Crystal record: C9H6FNO3Te (P-1)

This crystal was built from C9H6FNO3S (P-1) by replacing S by Te.

How was it computed?
HSE06+D3: hybrid DFT (VASP), gave the structure
r2SCAN+D3(BJ): meta-GGA DFT (our DFT code), relaxed for itself

Computing times, on virtual CPUs of a shared AMD EPYC server
Method | k-points | One run
HSE06+D3 (VASP) | 3×3×2 | not given
r2SCAN+D3(BJ) (our DFT code) | 4×3×2 | 88 s on 1 CPU
TASK (VASP) | 4×3×2 | not given
r2SCAN+D3(BJ)-ATM (our DFT code) | 4×3×2 | 63 s on 1 CPU
HSE12s (VASP) | 3×3×2 | not given
One run is the wall time to compute the 42-atom cell from scratch, at fixed geometry with those k-points, plus any analysis of its bands, orbitals and charges, which differs between methods. Semilocal runs correct the energies, forces and stresses of HSE06+D3 (VASP) and HSE12s (VASP) for a coarse k-mesh, and a single run's time leaves them out.

An atom moved by 0.9 Å as the cell relaxed, so its bonds may not be those that it was built with. The cell's proportions changed by 46% as it relaxed. Spin-orbit coupling is left out of the properties listed below, though the crystal holds Te. The formation energy's elemental references include diamond-cubic C. HSE06+D3 (VASP): In tests on layered crystals, this functional mostly had a layer's own lattice within 1%, but put the layers 2 to 3% too far apart. The HSE06+D3 k-mesh is coarse, which can put its gap about 0.05 eV off.

Where are the atoms?
data_C9H6FNO3Te
_symmetry_space_group_name_H-M 'P-1'
_symmetry_Int_Tables_number 2
_cell_length_a 6.351
_cell_length_b 6.806
_cell_length_c 11.45
_cell_angle_alpha 77.94
_cell_angle_beta 85.7
_cell_angle_gamma 76.75
loop_
_atom_site_label
_atom_site_fract_x
_atom_site_fract_y
_atom_site_fract_z
H1 0.5604 0.1861 0.2914
H2 0.7634 0.1543 0.1098
H3 0.0331 0.8623 0.0801
H4 0.223 0.7767 0.2699
H5 0.378 0.3509 0.7296
H6 0.173 0.3707 0.9199
C1 0.2102 0.2732 0.3212
C2 0.3984 0.2318 0.2584
C3 0.3266 0.2668 0.1389
C4 0.453 0.2561 0.0276
C5 0.6773 0.1942 0.0271
C6 0.2075 0.8146 0.0801
C7 0.3143 0.7635 0.1871
C8 0.538 0.6964 0.187
C9 0.6536 0.6858 0.0806
N1 0.1143 0.32 0.1364
O1 0.0386 0.3262 0.2513
O2 0.0829 0.0914 0.6125
O3 0.1534 0.545 0.5394
F1 0.4509 0.2217 0.5185
Te1 0.1486 0.2897 0.4992

What is known of its stability?
At 0 K, rVV10 in our DFT code finds no imaginary vibration at the zone centre.

What does the calculation predict?
Property | Method and value
Band gap (eV) | HSE06+D3 gives 2.58, r2SCAN+D3(BJ) gives 1.61
Formation energy (eV/atom) | r2SCAN+D3(BJ) gives −0.181
Volume per atom (Å³) | HSE06+D3 gives 11.21, r2SCAN+D3(BJ) gives 10.81

In HSE06+D3 the gap is nearly direct; the conduction edge is mainly O p and Te s. rVV10 in our DFT code disagrees on the band gap, giving 0.80 eV. LDA in the program VASP disagrees on the band gap, giving 0.84 eV. The machine-learned potential SevenNet-l3i5+D3(BJ) has no result, as it relaxes the parent to another structure.